Relaxed structures: TiTa2AlC2

One point defect at a time was put into TiTa2AlC2: C vacancy; Ta vacancy. The perfect cell has 48 atoms. Its lattice was held, and the atoms relaxed.

TiTa2AlC2 (P63/mmc), relaxed in r2SCAN+SOC:
{"group": "P6_3/mmc", "cell": {"a": 3.081, "c": 18.827}, "sites": [["Al", "2b", 0, 0, 0.25], ["C", "4f", "1/3", "2/3", 0.5678], ["Ta", "4f", "1/3", "2/3", 0.1317], ["Ti", "2a", 0, 0, 0]]}

A neutral C vacancy in TiTa2AlC2 (P63/mmc), 48-atom cell, relaxed in r2SCAN:
{"group": "P3m1", "cell": {"a": 6.166, "c": 18.826}, "sites": [["Al", "1b", "1/3", "2/3", 0.2494], ["Al", "1b", "1/3", "2/3", 0.7501], ["Al", "3d", 0.3325, 0.1662, 0.2499], ["Al", "3d", 0.3369, 0.1684, 0.7503], ["C", "1a", 0, 0, 0.9322], ["C", "1c", "2/3", "1/3", 0.0678], ["C", "1c", "2/3", "1/3", 0.4326], ["C", "3d", 0.0005, 0.5002, 0.9324], ["C", "3d", 0.001, 0.5005, 0.5674], ["C", "3d", 0.1658, 0.3316, 0.4334], ["C", "3d", 0.1667, 0.3334, 0.0678], ["Ta", "1a", 0, 0, 0.1317], ["Ta", "1a", 0, 0, 0.3698], ["Ta", "1c", "2/3", "1/3", 0.6296], ["Ta", "1c", "2/3", "1/3", 0.8689], ["Ta", "3d", 0.0021, 0.5011, 0.3673], ["Ta", "3d", 0.1667, 0.3335, 0.8684], ["Ta", "3d", 0.1676, 0.3352, 0.6335], ["Ta", "3d", 0.5001, 0.0001, 0.1318], ["Ti", "1b", "1/3", "2/3", 0.0001], ["Ti", "1b", "1/3", "2/3", 0.5013], ["Ti", "3d", 0.3332, 0.1666, 0.0002], ["Ti", "3d", 0.3459, 0.1729, 0.4975]]}

A neutral C vacancy in TiTa2AlC2 (P63/mmc), 48-atom cell, relaxed in PBEsol:
{"group": "P3m1", "cell": {"a": 6.137, "c": 18.728}, "sites": [["Al", "1b", "1/3", "2/3", 0.2494], ["Al", "1b", "1/3", "2/3", 0.7498], ["Al", "3d", 0.3326, 0.1663, 0.25], ["Al", "3d", 0.3363, 0.1682, 0.7502], ["C", "1a", 0, 0, 0.9325], ["C", "1c", "2/3", "1/3", 0.0673], ["C", "1c", "2/3", "1/3", 0.4327], ["C", "3d", 0.0005, 0.5002, 0.9328], ["C", "3d", 0.0012, 0.5006, 0.5672], ["C", "3d", 0.1659, 0.3317, 0.4338], ["C", "3d", 0.1667, 0.3334, 0.0674], ["Ta", "1a", 0, 0, 0.1313], ["Ta", "1a", 0, 0, 0.3703], ["Ta", "1c", "2/3", "1/3", 0.6294], ["Ta", "1c", "2/3", "1/3", 0.8692], ["Ta", "3d", 0.0021, 0.5011, 0.3678], ["Ta", "3d", 0.1668, 0.3336, 0.8688], ["Ta", "3d", 0.1672, 0.3343, 0.6328], ["Ta", "3d", 0.5001, 0.0001, 0.1313], ["Ti", "1b", "1/3", "2/3", 0.0001], ["Ti", "1b", "1/3", "2/3", 0.5013], ["Ti", "3d", 0.3332, 0.1666, 0.0001], ["Ti", "3d", 0.3457, 0.1728, 0.4977]]}

A neutral C vacancy in TiTa2AlC2 (P63/mmc), 48-atom cell, relaxed in r2SCAN+SOC:
{"group": "P3m1", "cell": {"a": 6.163, "c": 18.827}, "sites": [["Al", "1b", "1/3", "2/3", 0.2494], ["Al", "1b", "1/3", "2/3", 0.7501], ["Al", "3d", 0.3323, 0.1662, 0.2499], ["Al", "3d", 0.3369, 0.1684, 0.7503], ["C", "1a", 0, 0, 0.9322], ["C", "1c", "2/3", "1/3", 0.0678], ["C", "1c", "2/3", "1/3", 0.4326], ["C", "3d", 0.0005, 0.5003, 0.9324], ["C", "3d", 0.0009, 0.5005, 0.5674], ["C", "3d", 0.1658, 0.3316, 0.4333], ["C", "3d", 0.1667, 0.3334, 0.0678], ["Ta", "1a", 0, 0, 0.1317], ["Ta", "1a", 0, 0, 0.3698], ["Ta", "1c", "2/3", "1/3", 0.6296], ["Ta", "1c", "2/3", "1/3", 0.8689], ["Ta", "3d", 0.0021, 0.5011, 0.3673], ["Ta", "3d", 0.1667, 0.3335, 0.8684], ["Ta", "3d", 0.1676, 0.3352, 0.6335], ["Ta", "3d", 0.5001, 0.0001, 0.1317], ["Ti", "1b", "1/3", "2/3", 0.0001], ["Ti", "1b", "1/3", "2/3", 0.5012], ["Ti", "3d", 0.3332, 0.1666, 0.0002], ["Ti", "3d", 0.3458, 0.1729, 0.4975]]}

A neutral Ta vacancy in TiTa2AlC2 (P63/mmc), 48-atom cell, relaxed in r2SCAN:
{"group": "P3m1", "cell": {"a": 6.166, "c": 18.826}, "sites": [["Al", "1b", "1/3", "2/3", 0.2476], ["Al", "1b", "1/3", "2/3", 0.7505], ["Al", "3d", 0.3203, 0.1601, 0.2477], ["Al", "3d", 0.3336, 0.1668, 0.7506], ["C", "1a", 0, 0, 0.5678], ["C", "1a", 0, 0, 0.9347], ["C", "1c", "2/3", "1/3", 0.0694], ["C", "1c", "2/3", "1/3", 0.4318], ["C", "3d", 0.0001, 0.5001, 0.9332], ["C", "3d", 0.1671, 0.3341, 0.4315], ["C", "3d", 0.1691, 0.3382, 0.069], ["C", "3d", 0.5, 0.0001, 0.5677], ["Ta", "1a", 0, 0, 0.3683], ["Ta", "1c", "2/3", "1/3", 0.6319], ["Ta", "1c", "2/3", "1/3", 0.87], ["Ta", "3d", 0.005, 0.5025, 0.1281], ["Ta", "3d", 0.1661, 0.3321, 0.8697], ["Ta", "3d", 0.1668, 0.3336, 0.632], ["Ta", "3d", 0.5003, 0.0006, 0.368], ["Ti", "1b", "1/3", "2/3", 0.5], ["Ti", "1b", "1/3", "2/3", 0.9983], ["Ti", "3d", 0.3279, 0.1639, 0.0018], ["Ti", "3d", 0.3332, 0.1666, 0.5001]]}

A neutral Ta vacancy in TiTa2AlC2 (P63/mmc), 48-atom cell, relaxed in PBEsol:
{"group": "P3m1", "cell": {"a": 6.137, "c": 18.728}, "sites": [["Al", "1b", "1/3", "2/3", 0.2476], ["Al", "1b", "1/3", "2/3", 0.7504], ["Al", "3d", 0.3207, 0.1604, 0.2475], ["Al", "3d", 0.3338, 0.1669, 0.7506], ["C", "1a", 0, 0, 0.5673], ["C", "1a", 0, 0, 0.9349], ["C", "1c", "2/3", "1/3", 0.0685], ["C", "1c", "2/3", "1/3", 0.4322], ["C", "3d", 0.0003, 0.5001, 0.9338], ["C", "3d", 0.167, 0.334, 0.4319], ["C", "3d", 0.1678, 0.3355, 0.0692], ["C", "3d", 0.5, 0.0001, 0.5672], ["Ta", "1a", 0, 0, 0.3686], ["Ta", "1c", "2/3", "1/3", 0.6314], ["Ta", "1c", "2/3", "1/3", 0.8704], ["Ta", "3d", 0.0044, 0.5022, 0.1278], ["Ta", "3d", 0.1661, 0.3322, 0.8701], ["Ta", "3d", 0.1668, 0.3335, 0.6315], ["Ta", "3d", 0.5003, 0.0005, 0.3683], ["Ti", "1b", "1/3", "2/3", 0.4999], ["Ti", "1b", "1/3", "2/3", 0.9984], ["Ti", "3d", 0.3285, 0.1642, 0.0017], ["Ti", "3d", 0.3332, 0.1666, 0.5]]}

A neutral Ta vacancy in TiTa2AlC2 (P63/mmc), 48-atom cell, relaxed in r2SCAN+SOC:
{"group": "P3m1", "cell": {"a": 6.163, "c": 18.827}, "sites": [["Al", "1b", "1/3", "2/3", 0.2477], ["Al", "1b", "1/3", "2/3", 0.7505], ["Al", "3d", 0.3206, 0.1603, 0.2478], ["Al", "3d", 0.3337, 0.1668, 0.7506], ["C", "1a", 0, 0, 0.5678], ["C", "1a", 0, 0, 0.9347], ["C", "1c", "2/3", "1/3", 0.0694], ["C", "1c", "2/3", "1/3", 0.4319], ["C", "3d", 0.0001, 0.5001, 0.9332], ["C", "3d", 0.167, 0.334, 0.4316], ["C", "3d", 0.1691, 0.3383, 0.069], ["C", "3d", 0.5, 0.0001, 0.5677], ["Ta", "1a", 0, 0, 0.3683], ["Ta", "1c", "2/3", "1/3", 0.6319], ["Ta", "1c", "2/3", "1/3", 0.8699], ["Ta", "3d", 0.0051, 0.5025, 0.1281], ["Ta", "3d", 0.1661, 0.3322, 0.8696], ["Ta", "3d", 0.1668, 0.3336, 0.632], ["Ta", "3d", 0.5003, 0.0006, 0.3681], ["Ti", "1b", "1/3", "2/3", 0.5], ["Ti", "1b", "1/3", "2/3", 0.9982], ["Ti", "3d", 0.3279, 0.164, 0.0017], ["Ti", "3d", 0.3332, 0.1666, 0.5001]]}
